Trigonal ZrNb2MoN4 from first principles

The starting structure is that of MoN (P6_3/mmc), with 1/2 of the Mo replaced by Nb and 1/4 of the Mo replaced by Zr in one ordered arrangement.

Structure relaxed by PBEsol in the program VASP. Relaxed separately: the machine-learned potential PET-OMAD-S.

Computing times, on virtual CPUs of a shared server
Method | k-points | One run
PBEsol (VASP) | 14×14×3 | 2 min on 1 CPU
PET-OMAD-S | n/a | under 1 s on 1 CPU
One run is the wall time to compute the 8-atom cell from scratch, at fixed geometry with those k-points, plus any analysis of its bands, orbitals and charges, which differs between methods.

A machine-learned potential finds that this structure, once disturbed, distorts and gains at least 6 meV per atom. The density of states is a broadened average over interpolated bands, and can be 20% or more from the value at the Fermi level itself.

Property | PBEsol | PET-OMAD-S
Formation energy (eV/atom) | −1.122 | −1.101
Volume per atom (Å³) | 10.75 | 10.77
Bulk modulus (GPa) | 315 | 292
Density of states at E_F (states/eV per atom) | 0.38 | n/a
Shear modulus (GPa) | 194 | 164
Debye temperature from elasticity (K) | 723 | 668

It has no band gap in PBEsol, and the states at the Fermi level are mainly Nb d and Mo d.

At 0 K, PET-OMAD-S finds it unstable, with imaginary vibration in a supercell of 32 atoms (down to 175i cm⁻¹).

data_ZrNb2MoN4
_symmetry_space_group_name_H-M 'P-3m1'
_symmetry_Int_Tables_number 164
_cell_length_a 2.927
_cell_length_b 2.927
_cell_length_c 11.592
_cell_angle_alpha 90
_cell_angle_beta 90
_cell_angle_gamma 120
loop_
_atom_site_label
_atom_site_fract_x
_atom_site_fract_y
_atom_site_fract_z
N1 0.3333 0.6667 0.1192
N2 0.6667 0.3333 0.3646
Zr1 0 0 0.5
Nb1 0 0 0.2454
Mo1 0 0 0